Computed properties of CdZnSc4O8 (F-43m)

This crystal was modelled from CdZnIn4O8 (F-43m; itself made from CdIn2O4 by substitution) by replacing In by Sc.

We optimised the atoms and lattice with plane-wave PBEsol in VASP, keeping the symmetry. For comparison we relaxed it with the machine-learned potential MACE-MPA-0.

Computing times, on virtual CPUs of a shared server
Method | k-points | One run
PBEsol (VASP) | 5×5×5 | 2.7 min on 1 CPU
MACE-MPA-0 | n/a | under 1 s on 1 CPU
One run is the wall time to compute the 14-atom cell from scratch, at fixed geometry with those k-points, plus any analysis of its bands, orbitals and charges, which differs between methods.

In a related crystal, the harmonic-mean hole mass still moved on a denser k-mesh.

data_CdZnSc4O8
_symmetry_space_group_name_H-M 'F-43m'
_symmetry_Int_Tables_number 216
_cell_length_a 8.851
_cell_length_b 8.851
_cell_length_c 8.851
_cell_angle_alpha 90
_cell_angle_beta 90
_cell_angle_gamma 90
loop_
_atom_site_label
_atom_site_fract_x
_atom_site_fract_y
_atom_site_fract_z
O1 0.1339 0.1339 0.6339
O2 0.1093 0.1093 0.1093
Zn1 0 0 0.5
Cd1 0.25 0.25 0.25
Sc1 0.1249 0.1249 0.8751

Sc has 6 O at 2.08 to 2.14 Å; Zn has 4 O at 2.05 Å; Cd has 4 O at 2.16 Å.

Property | Method and value
Band gap (eV) | PBEsol gives 2.98
Formation energy (eV/atom) | PBEsol gives −2.954, MACE-MPA-0 gives −3.014
Volume per atom (Å³) | PBEsol gives 12.38, MACE-MPA-0 gives 12.77
Bulk modulus (GPa) | MACE-MPA-0 gives 144
Harmonic-mean electron mass (m_e) | PBEsol gives 0.381
Harmonic-mean hole mass (m_e) | PBEsol gives 0.91

In PBEsol the gap is direct; the valence edge is mainly O p.

At 0 K, MACE-MPA-0 finds no imaginary vibration at the zone centre.